AgPSe2 (R-3m)

This crystal was derived from AgBiSe2 (P-3m1) by replacing Bi by P.

Method
Structure relaxed by r2SCAN in the program VASP. Also run on that structure: RPA@r2SCAN (VASP). Relaxed separately: PBEsol (VASP) and the machine-learned potential MACE-MPA-0.

Computing times, on virtual CPUs of a shared Intel Xeon server
Method | k-points | One run
r2SCAN (VASP) | 11×11×11 | not given
r2SCAN (GPAW) | 11×11×11 | 14 min on 2 CPUs
PBEsol (VASP) | 11×11×11 | not given
MGGAC (VASP) | 11×11×11 | not given
RPA@r2SCAN (VASP) | n/a | not given
MACE-MPA-0 | n/a | under 1 s on 1 CPU
One run is the wall time to compute the 4-atom cell from scratch, at fixed geometry with those k-points, plus any analysis of its bands, orbitals and charges, which differs between methods. The RPA's time for a cell covers about twenty starts of its program, on the primitive cell and several k-meshes, which count as one run.

A machine-learned potential finds that this structure, once disturbed, distorts and gains at least 81 meV per atom. The formation energy's elemental references include orthorhombic P. The RPA's numerical error is about 5 meV per atom in a crystal with a clear gap and 15 in one without, or at times three times that, so it doesn't resolve smaller differences. The Fermi velocity is from interpolated bands, which at times puts it 10 to 20% too low. The density of states is a broadened average over interpolated bands, and can be 20% or more from the value at the Fermi level itself.

Structure
The crystal is trigonal (R-3m). Its primitive cell in fractional coordinates:
a, b, c = 3.778, 3.778, 6.872 Å; α, β, γ = 105.96°, 105.96°, 60°
Se 0.7582 0.7582 0.2746
Se 0.2418 0.2418 0.7254
Ag 0 0 0
P 0.5 0.5 0.5

Properties
Property | r2SCAN | PBEsol | RPA@r2SCAN | MACE-MPA-0
Formation energy (eV/atom) | 0.061 | 0.014 | 0.085 | 0.055
Volume per atom (Å³) | 20.14 | 19.28 | n/a | 20.64
Bulk modulus (GPa) | n/a | n/a | n/a | 60
Density of states at E_F (states/eV per atom) | 0.16 | 0.25 | n/a | n/a
Mean Fermi velocity (10⁵ m/s) | 4.5 | 5.8 | n/a | n/a

It has no band gap in r2SCAN.

Stability
At 0 K, MACE-MPA-0 finds it unstable, with imaginary vibration in a supercell of 32 atoms (down to 74i cm⁻¹). In r2SCAN it is unstable against its elements.